Monoclinic Pd2CuAgBr12 from first principles

Pd2CuAgBr12 was derived from PdCuBr6 (C2/m) by replacing 50% of the Cu by Ag in an ordered pattern.

We optimised the atoms and lattice with plane-wave r2SCAN+D3(BJ) in VASP, keeping the symmetry. We then ran vdW-DF2 (VASP) on the result. For comparison we relaxed it with rev-vdW-DF2 (VASP).

Computing times, on virtual CPUs of a shared Intel Xeon server
Method | k-points | One run
r2SCAN+D3(BJ) (VASP) | 6×4×4 | not given
r2SCAN+D3(BJ) (GPAW) | 6×4×4 | 44 min on 8 CPUs
rev-vdW-DF2 (VASP) | 6×4×4 | not given
vdW-DF2 (VASP) | 6×4×4 | not given
PBEsol+DMFT (w2dynamics) | 6×4×4 | not given
One run is the wall time to compute the 16-atom cell from scratch, at fixed geometry with those k-points, plus any analysis of its bands, orbitals and charges, which differs between methods. DMFT's k-points and times are for primitive cells, which can have fewer atoms, and one run covers its bands and all the iterations of its loop.

The formation energy's elemental references include the Br2 molecule. vdW-DF2 is the second nonlocal van der Waals functional, made for molecules. The density of states is a broadened average over interpolated bands, and can be 20% or more from the value at the Fermi level itself.

Formation energy (eV/atom): r2SCAN+D3(BJ) gives −0.470, rev-vdW-DF2 gives −0.458
Volume per atom (Å³): r2SCAN+D3(BJ) gives 27.78, rev-vdW-DF2 gives 27.57
Density of states within 0.4 eV of E_F (states/eV per atom): r2SCAN+D3(BJ) gives 0.44, rev-vdW-DF2 gives 0.53, vdW-DF2 gives 0.53

It has no band gap in r2SCAN+D3(BJ), and the states at the Fermi level are mainly Br p and Cu d. Local-orbital LDA in the program SIESTA disagrees on the volume per atom, giving 24.64 Å³. The hybrid HSE06+D3(BJ) in the program VASP has no result, as it failed a test of convergence. Dynamical mean-field theory (PBEsol+DMFT in w2dynamics; U = 9.4 eV and J = 0.98 eV on Cu d; U = 5.2 eV and J = 0.7 eV on Pd d; a static U of 3 eV on Br p) describes the paramagnet at 600 K. Such results depend on U and J, and some true Mott insulators stay metals. The paramagnet is a Fermi liquid. It has a mass enhancement of 1.0 and no large unscreened d moment.

The crystal is monoclinic (C2/m). Its primitive cell in extended XYZ format, in Å:
16
Lattice="6.5572 0 0.7135 -1.0428 -5.3437 -6.457 -1.0428 5.3437 -6.457" pbc="T T T"
Ag 0 0 0
Cu 2.236 0 -6.1
Br 4.954 0 -7.193
Br 2.799 0 -1.208
Br 1.672 0 -10.992
Br -0.482 0 -5.007
Br 2.486 1.687 -4.345
Br 5.693 -3.596 -3.823
Br -1.221 3.596 -8.378
Br 1.986 -1.687 -7.856
Br -1.221 -3.596 -8.378
Br 1.986 1.687 -7.856
Br 2.486 -1.687 -4.345
Br 5.693 3.596 -3.823
Pd 3.32 0 -9.095
Pd 1.151 0 -3.105